Relaxed structures: Zn2SSe

Biaxial strain was applied to Zn2SSe in the (100) plane. Positive strain is tensile. Indices refer to the conventional cell of the ordered crystal (P-4m2). On the cubic axes of the simpler crystal in which S and Se aren't told apart, (100) is of the type {110}. The atoms and the rest of the lattice relaxed, so that the only stress is the imposed one.

Zn2SSe (P-4m2), -1.5% biaxial strain in the (100) plane, relaxed in PBEsol (VASP):
{"group": "Pmm2", "cell": {"a": 3.83, "b": 3.935, "c": 5.415}, "sites": [["S", "1b", 0, 0.5, 0.2464], ["Se", "1c", 0.5, 0, 0.7464], ["Zn", "1a", 0, 0, 0.0152], ["Zn", "1d", 0.5, 0.5, 0.4881]]}

Zn2SSe (P-4m2), +1.5% biaxial strain in the (100) plane, relaxed in PBEsol (VASP):
{"group": "Pmm2", "cell": {"a": 3.846, "b": 3.946, "c": 5.58}, "sites": [["S", "1c", 0.5, 0, 0.7489], ["Se", "1b", 0, 0.5, 0.2488], ["Zn", "1a", 0, 0, 0.99], ["Zn", "1d", 0.5, 0.5, 0.5163]]}

Zn2SSe (P-4m2), +3% biaxial strain in the (100) plane, relaxed in PBEsol (VASP):
{"group": "Pmm2", "cell": {"a": 3.808, "b": 4.005, "c": 5.663}, "sites": [["S", "1c", 0.5, 0, 0.7473], ["Se", "1b", 0, 0.5, 0.2469], ["Zn", "1a", 0, 0, 0.9921], ["Zn", "1d", 0.5, 0.5, 0.5176]]}

Zn2SSe (P-4m2), +3% biaxial strain in the (100) plane, other dimensions held, relaxed in PBEsol (VASP):
{"group": "Pmm2", "cell": {"a": 3.888, "b": 4.005, "c": 5.663}, "sites": [["S", "1c", 0.5, 0, 0.749], ["Se", "1b", 0, 0.5, 0.2487], ["Zn", "1a", 0, 0, 0.9904], ["Zn", "1d", 0.5, 0.5, 0.5158]]}
